In2Si2Te3S3 (Cm)

This crystal was derived from InSiTe3 (P-31m) by replacing 50% of the Te by S in an ordered pattern.

Method
Our DFT code relaxed the cell in r2SCAN+D3(BJ), with our DFT code's soft PAW datasets, plane waves to 500 eV, Gaussian smearing of 0.02 eV. A copy was also relaxed with the hybrid HSE06+D3(BJ) (our DFT code) and rVV10 (our DFT code).

Computing times, on virtual CPUs of a shared Intel Xeon server
Method | k-points | One run
r2SCAN+D3(BJ) (our DFT code) | 4×4×4 | 2.9 min on 1 CPU
r2SCAN+D3(BJ) (VASP) | 4×4×4 | not given
rVV10 (our DFT code) | 4×4×4 | 1.7 min on 1 CPU
r2SCAN (VASP) | 4×4×4 | not given
DD-RSH-CAM (VASP) | 3×3×2 | not given
HSE06+D3(BJ) (our DFT code) | 3×3×3 | 5.6 min on 1 CPU
One run is the wall time to compute the 10-atom cell from scratch, at fixed geometry with those k-points, plus any analysis of its bands, orbitals and charges, which differs between methods. One run of DD-RSH-CAM (VASP) leaves out the run for its permittivity. Semilocal runs correct the energies, forces and stresses of HSE06+D3(BJ) (our DFT code) for a coarse k-mesh, and a single run's time leaves them out.

Spin-orbit coupling is left out of the properties listed below, though the crystal holds Te. The formation energy's elemental references include the S8 molecule. HSE06+D3(BJ) (our DFT code): In tests on layered crystals, this functional made a layer's own lattice about 1% too small, and put the layers about 3% too close. The HSE06+D3(BJ) k-mesh is coarse, which can put its gap about 0.05 eV off.

Structure
The crystal is monoclinic (Cm). Its primitive cell in extended XYZ format, in Å:
10
Lattice="6.6353 -0.0229 0.0536 -3.3374 5.7806 -0.1072 0.0524 -0.0907 6.954" pbc="T T T"
Si -3.279 5.68 1.012
Si -3.193 5.531 5.681
In -0.059 3.918 0.018
In 3.272 1.987 0.072
S 2.118 -0.006 1.693
S -2.152 3.728 5.28
S 2.244 3.92 1.639
Te 1.07 5.645 4.978
Te -1.141 1.976 1.93
Te 1.212 1.873 5.031

Properties
Band gap (eV): r2SCAN+D3(BJ) gives 1.06, HSE06+D3(BJ) gives 1.31, rVV10 gives 0.38
Formation energy (eV/atom): r2SCAN+D3(BJ) gives −0.533, HSE06+D3(BJ) gives −0.519, rVV10 gives −0.418
Volume per atom (Å³): r2SCAN+D3(BJ) gives 26.61, HSE06+D3(BJ) gives 24.94, rVV10 gives 27.41
Bulk modulus (GPa): HSE06+D3(BJ) gives 37, rVV10 gives 30

In r2SCAN+D3(BJ) the gap is indirect; the valence edge is mainly Te p; the conduction edge is mainly In s and Te p.

Stability
At 0 K, r2SCAN+D3(BJ) finds no imaginary vibration at the zone centre. Its r2SCAN+D3(BJ) energy of mixing from InSiTe3 and InSiS3 in the P-31m structure is +22 meV/atom.